Relaxed structures from a DFT study of H on N's site in AlN (P63mc)

They can include metastable forms, forms that only their symmetry keeps from distorting, and reference structures, such as a clean host or a free molecule. Many lattices were held, and may come from another functional.

A supercell with the defect (36 Al, 1 H and 35 N atoms, charge +2), relaxed in r2SCAN:
72
Lattice="9.3154 0 0 4.6577 8.0673 0 0 0 9.952" pbc="T T T"
Al 4.658 4.482 0.001
Al 9.316 7.171 0.002
N 3.088 1.796 1.905
N 6.223 1.796 1.905
N 4.656 4.48 1.902
N 7.763 4.464 1.905
N 10.863 4.464 1.905
N 6.196 7.179 1.905
N 9.313 7.169 1.904
N 12.431 7.179 1.905
H 9.313 1.79 2.099
Al 4.658 0.892 2.493
Al 3.116 3.592 2.506
Al 6.199 3.592 2.506
Al 4.658 6.262 2.506
Al 7.767 6.277 2.493
Al 10.864 6.277 2.493
Al 1.687 0.819 2.574
Al 7.628 0.819 2.574
Al 9.315 3.74 2.574
N 1.542 0.906 4.419
N 4.66 0.898 4.382
N 7.778 0.906 4.419
N 3.11 3.589 4.393
N 6.211 3.589 4.393
N 9.318 3.573 4.418
N 4.66 6.274 4.393
N 7.766 6.277 4.382
N 10.87 6.277 4.382
Al 3.125 1.808 4.993
Al 6.191 1.808 4.993
Al 9.316 1.793 5.045
Al 4.658 4.482 4.992
Al 7.741 4.492 4.993
Al 10.891 4.492 4.993
Al 6.208 7.147 4.993
Al 12.424 7.147 4.993
Al 9.316 7.171 4.987
N 3.115 1.795 6.878
N 6.196 1.795 6.878
N 4.656 4.48 6.885
N 7.751 4.488 6.878
N 10.876 4.488 6.878
N 6.21 7.156 6.878
N 9.313 7.169 6.886
N 12.416 7.156 6.878
N 9.313 1.791 6.997
Al 1.614 0.861 7.435
Al 7.702 0.861 7.435
Al 9.315 3.656 7.435
Al 4.658 0.893 7.478
Al 3.112 3.589 7.475
Al 6.204 3.589 7.475
Al 4.658 6.267 7.475
Al 7.766 6.276 7.478
Al 10.865 6.276 7.478
N 1.576 0.887 9.358
N 4.66 0.901 9.379
N 7.744 0.887 9.358
Al 9.316 1.793 9.399
N 3.106 3.586 9.373
N 6.215 3.587 9.373
N 9.318 3.612 9.358
N 4.66 6.279 9.373
N 7.763 6.276 9.379
N 10.873 6.276 9.379
Al 3.112 1.801 9.951
Al 6.205 1.801 9.951
Al 7.753 4.484 9.951
Al 10.879 4.484 9.951
Al 6.207 7.162 9.951
Al 12.425 7.162 9.951

A supercell with the defect (96 Al, 1 H and 95 N atoms, charge +2), relaxed in r2SCAN:
192
Lattice="12.4205 0 0 6.2102 10.7565 0 0 0 14.928" pbc="T T T"
Al 6.21 1.797 0
Al 4.661 4.484 0.002
Al 7.759 4.484 0.002
Al 6.21 7.167 0.002
Al 9.312 7.169 0.001
Al 12.421 7.173 0.003
Al 15.529 7.169 0
Al 10.869 9.859 0.003
Al 13.972 9.859 0.003
N 3.091 1.799 1.899
N 6.21 1.798 1.902
N 9.329 1.799 1.899
N 4.654 4.48 1.904
N 7.766 4.48 1.904
N 10.869 4.468 1.899
N 13.971 4.467 1.899
N 6.21 7.175 1.904
N 9.311 7.168 1.902
N 12.42 7.165 1.905
N 15.53 7.168 1.902
N 7.751 9.868 1.899
N 10.863 9.862 1.905
N 13.977 9.862 1.905
N 17.09 9.868 1.899
H 12.419 1.792 2.109
Al 4.676 0.894 2.497
Al 7.746 0.895 2.497
Al 3.116 3.592 2.509
Al 6.21 3.591 2.497
Al 9.305 3.593 2.509
Al 4.662 6.272 2.497
Al 7.759 6.273 2.497
Al 10.86 6.291 2.496
Al 13.98 6.291 2.497
Al 9.325 8.949 2.496
Al 15.516 8.95 2.497
Al 6.211 8.951 2.509
Al 12.421 8.964 2.494
Al 1.694 0.814 2.565
Al 10.728 0.816 2.566
Al 12.42 3.749 2.565
N 1.544 0.901 4.401
N 4.652 0.9 4.391
N 7.77 0.9 4.391
N 10.877 0.901 4.402
N 3.103 3.584 4.4
N 6.211 3.586 4.391
N 9.319 3.584 4.4
N 12.421 3.576 4.401
N 4.658 6.275 4.391
N 7.763 6.275 4.391
N 10.869 6.268 4.391
N 13.973 6.268 4.391
N 6.211 8.967 4.4
N 9.31 8.968 4.391
N 12.421 8.964 4.389
N 15.532 8.968 4.391
Al 3.117 1.802 5.011
Al 6.21 1.796 4.987
Al 9.303 1.802 5.011
Al 12.42 1.793 5.023
Al 4.663 4.485 4.989
Al 7.758 4.485 4.989
Al 10.854 4.488 5.011
Al 13.987 4.488 5.011
Al 6.21 7.165 4.989
Al 9.313 7.169 4.987
Al 12.42 7.173 4.986
Al 15.528 7.169 4.987
Al 7.761 9.845 5.011
Al 17.08 9.845 5.011
Al 10.87 9.859 4.986
Al 13.971 9.859 4.987
N 3.099 1.789 6.898
N 6.21 1.792 6.88
N 9.321 1.789 6.898
N 12.42 1.792 6.905
N 4.656 4.481 6.882
N 7.763 4.481 6.882
N 10.873 4.478 6.898
N 13.967 4.478 6.898
N 6.21 7.171 6.882
N 9.315 7.171 6.88
N 12.42 7.171 6.879
N 15.525 7.171 6.88
N 7.762 9.866 6.898
N 10.868 9.859 6.879
N 13.972 9.86 6.88
N 17.078 9.866 6.898
Al 1.552 0.897 7.504
Al 4.663 0.892 7.476
Al 7.758 0.892 7.476
Al 10.869 0.897 7.504
Al 3.11 3.588 7.481
Al 6.21 3.585 7.474
Al 9.31 3.588 7.481
Al 12.42 3.585 7.504
Al 4.658 6.275 7.474
Al 7.763 6.275 7.474
Al 10.869 6.281 7.476
Al 13.972 6.281 7.476
Al 6.21 8.958 7.481
Al 9.321 8.961 7.476
Al 12.421 8.964 7.473
Al 15.52 8.961 7.476
N 1.546 0.901 9.414
N 4.661 0.894 9.37
N 7.761 0.894 9.37
N 10.875 0.901 9.414
N 3.109 3.588 9.373
N 6.211 3.585 9.371
N 9.312 3.588 9.373
N 12.421 3.578 9.414
N 4.657 6.276 9.37
N 7.764 6.276 9.37
N 10.869 6.279 9.37
N 13.973 6.279 9.37
N 6.211 8.96 9.374
N 9.32 8.963 9.37
N 12.421 8.964 9.371
N 15.522 8.963 9.37
Al 3.121 1.799 9.953
Al 6.21 1.794 9.958
Al 9.299 1.799 9.953
Al 12.421 1.793 10.003
Al 4.663 4.485 9.959
Al 7.758 4.485 9.959
Al 10.855 4.493 9.953
Al 13.986 4.493 9.953
Al 6.21 7.165 9.959
Al 9.315 7.171 9.958
Al 12.421 7.174 9.96
Al 15.526 7.17 9.958
Al 7.766 9.843 9.953
Al 17.075 9.843 9.953
Al 10.871 9.859 9.96
Al 13.971 9.859 9.96
N 3.126 1.799 11.851
N 6.21 1.795 11.858
N 9.294 1.8 11.851
N 4.66 4.483 11.858
N 7.759 4.484 11.858
N 10.851 4.496 11.851
N 13.989 4.496 11.851
N 6.21 7.167 11.858
N 9.313 7.169 11.859
N 12.42 7.17 11.862
N 15.528 7.169 11.859
N 7.767 9.838 11.851
N 17.074 9.838 11.851
N 10.867 9.86 11.862
N 13.973 9.86 11.862
N 12.42 1.792 12.007
Al 1.629 0.852 12.392
Al 4.672 0.895 12.446
Al 7.748 0.895 12.446
Al 10.792 0.853 12.392
Al 3.117 3.592 12.441
Al 6.21 3.588 12.444
Al 9.304 3.592 12.441
Al 12.42 3.674 12.393
Al 4.66 6.274 12.444
Al 7.761 6.274 12.444
Al 10.862 6.288 12.446
Al 13.979 6.288 12.446
Al 6.21 8.95 12.441
Al 9.324 8.952 12.446
Al 12.421 8.964 12.447
Al 15.517 8.952 12.446
N 1.578 0.882 14.322
N 4.657 0.898 14.349
N 7.764 0.898 14.349
N 10.843 0.882 14.322
Al 12.421 1.793 14.288
N 3.104 3.585 14.343
N 6.211 3.586 14.345
N 9.318 3.585 14.344
N 12.421 3.615 14.323
N 4.659 6.275 14.346
N 7.763 6.275 14.346
N 10.868 6.274 14.349
N 13.974 6.274 14.349
N 6.211 8.966 14.344
N 9.315 8.964 14.349
N 12.421 8.964 14.348
N 15.528 8.965 14.349
Al 3.114 1.8 14.921
Al 9.307 1.8 14.921
Al 10.857 4.486 14.922
Al 13.984 4.486 14.921
Al 7.761 9.849 14.922
Al 17.08 9.849 14.921

A supercell with the defect (36 Al, 1 H and 35 N atoms, charge +2), relaxed in HSE06 with r2SCAN's correction to the forces for the k-mesh:
72
Lattice="9.3133 0 0 4.6567 8.0656 0 0 0 9.9491" pbc="T T T"
Al 4.657 4.481 0.001
Al 9.314 7.17 0.001
N 3.087 1.796 1.904
N 6.221 1.796 1.904
N 4.654 4.479 1.902
N 7.761 4.464 1.904
N 10.861 4.463 1.904
N 6.195 7.177 1.904
N 9.311 7.167 1.904
N 12.428 7.177 1.904
H 9.311 1.789 2.08
Al 4.657 0.892 2.492
Al 3.115 3.591 2.505
Al 6.198 3.591 2.505
Al 4.657 6.26 2.505
Al 7.765 6.275 2.492
Al 10.862 6.275 2.492
Al 1.692 0.815 2.574
Al 7.622 0.815 2.574
Al 9.313 3.747 2.574
N 1.543 0.905 4.416
N 4.659 0.898 4.381
N 7.776 0.906 4.416
N 3.109 3.588 4.392
N 6.21 3.588 4.392
N 9.316 3.573 4.416
N 4.659 6.273 4.392
N 7.764 6.276 4.381
N 10.868 6.276 4.381
Al 3.125 1.807 4.993
Al 6.19 1.807 4.993
Al 9.314 1.793 5.04
Al 4.657 4.481 4.99
Al 7.739 4.491 4.993
Al 10.889 4.491 4.993
Al 6.207 7.145 4.993
Al 12.421 7.145 4.993
Al 9.314 7.17 4.985
N 3.114 1.794 6.877
N 6.195 1.794 6.877
N 4.654 4.479 6.883
N 7.749 4.487 6.877
N 10.873 4.487 6.877
N 6.209 7.155 6.877
N 9.311 7.167 6.883
N 12.413 7.155 6.877
N 9.311 1.79 6.986
Al 1.609 0.863 7.433
Al 7.704 0.863 7.433
Al 9.313 3.651 7.433
Al 4.657 0.893 7.476
Al 3.111 3.588 7.472
Al 6.202 3.588 7.472
Al 4.657 6.266 7.472
Al 7.764 6.275 7.475
Al 10.863 6.275 7.475
N 1.574 0.887 9.357
N 4.659 0.901 9.376
N 7.744 0.887 9.357
Al 9.314 1.793 9.423
N 3.105 3.586 9.37
N 6.214 3.586 9.37
N 9.316 3.61 9.357
N 4.659 6.278 9.37
N 7.762 6.275 9.376
N 10.87 6.275 9.376
Al 3.112 1.801 9.947
Al 6.203 1.801 9.947
Al 7.751 4.483 9.947
Al 10.877 4.483 9.947
Al 6.205 7.16 9.947
Al 12.422 7.16 9.947

A supercell with the defect (36 Al, 1 H and 35 N atoms, charge +2), relaxed in PBEsol with r2SCAN's correction to the forces for the k-mesh:
72
Lattice="9.3391 0 0 4.6695 8.0879 0 0 0 9.9644" pbc="T T T"
Al 4.67 4.494 -0.001
Al 9.34 7.19 0
N 3.098 1.803 1.906
N 6.236 1.803 1.906
N 4.667 4.491 1.904
N 7.779 4.477 1.906
N 10.894 4.477 1.906
N 6.211 7.193 1.906
N 9.337 7.187 1.907
N 12.463 7.193 1.906
H 9.336 1.794 2.053
Al 4.67 0.894 2.496
Al 3.125 3.602 2.509
Al 6.214 3.602 2.509
Al 4.67 6.277 2.509
Al 7.786 6.292 2.495
Al 10.892 6.293 2.496
Al 1.694 0.819 2.572
Al 7.646 0.819 2.572
Al 9.339 3.753 2.572
N 1.546 0.909 4.421
N 4.673 0.901 4.389
N 7.799 0.909 4.421
N 3.118 3.598 4.4
N 6.227 3.598 4.4
N 9.342 3.582 4.421
N 4.673 6.291 4.4
N 7.786 6.293 4.389
N 10.899 6.293 4.389
Al 3.132 1.812 4.999
Al 6.208 1.812 4.999
Al 9.34 1.798 5.048
Al 4.67 4.494 4.997
Al 7.762 4.503 4.999
Al 10.918 4.503 4.999
Al 6.224 7.166 4.999
Al 9.34 7.19 4.992
Al 12.456 7.167 4.999
N 3.121 1.799 6.889
N 6.213 1.799 6.889
N 4.667 4.491 6.894
N 7.772 4.498 6.889
N 10.901 4.498 6.889
N 6.225 7.176 6.889
N 9.337 7.187 6.894
N 12.448 7.176 6.889
N 9.336 1.795 6.99
Al 1.608 0.869 7.448
Al 7.731 0.869 7.448
Al 9.339 3.654 7.448
Al 4.669 0.895 7.485
Al 3.119 3.598 7.482
Al 6.22 3.598 7.482
Al 4.669 6.283 7.482
Al 7.786 6.292 7.485
Al 10.892 6.292 7.485
N 1.58 0.889 9.378
N 4.673 0.903 9.39
N 7.765 0.889 9.378
N 3.115 3.596 9.384
N 6.231 3.597 9.385
N 9.342 3.621 9.378
N 4.673 6.295 9.385
N 7.784 6.292 9.391
N 10.9 6.292 9.39
Al 9.34 1.798 9.482
Al 3.122 1.807 9.961
Al 6.218 1.807 9.961
Al 7.771 4.497 9.961
Al 10.908 4.497 9.961
Al 6.223 7.177 9.961
Al 12.456 7.178 9.961
